Na2La2Sb2O (Imm2)

Na2La2Sb2O was modelled from K2La2Sb2O (Imm2; itself made from Ba4Sb2O by substitution) by replacing K by Na.

Structure relaxed by PBE in the program VASP. Relaxed separately: the machine-learned potential MACE-MPA-0.

Computing times, on virtual CPUs of a shared server
Method | k-points | One run
PBE (VASP) | 8×8×8 | 3.3 min on 4 CPUs
MACE-MPA-0 | n/a | under 1 s on 1 CPU
One run is the wall time to compute the 7-atom cell from scratch, at fixed geometry with those k-points, plus any analysis of its bands, orbitals and charges, which differs between methods.

Orthorhombic, Imm2 (No. 44), with a = 4.698 Å, b = 4.773 Å, c = 17.146 Å
O 2a (0, 0, 0.5293)
Na 2a (0, 0, 0.3178), 2b (0, 1/2, 0.4961)
Sb 2a (0, 0, 0.8624), 2a (0, 0, 0.1368)
La 2a (0, 0, 0.6666), 2b (1/2, 0, 0.4909)

At 0 K, MACE-MPA-0 finds no imaginary vibration in a supercell of 28 atoms.

Formation energy (eV/atom): PBE gives −1.411, MACE-MPA-0 gives −1.456
Volume per atom (Å³): PBE gives 27.46, MACE-MPA-0 gives 27.49
Bulk modulus (GPa): MACE-MPA-0 gives 48

It has no band gap in PBE.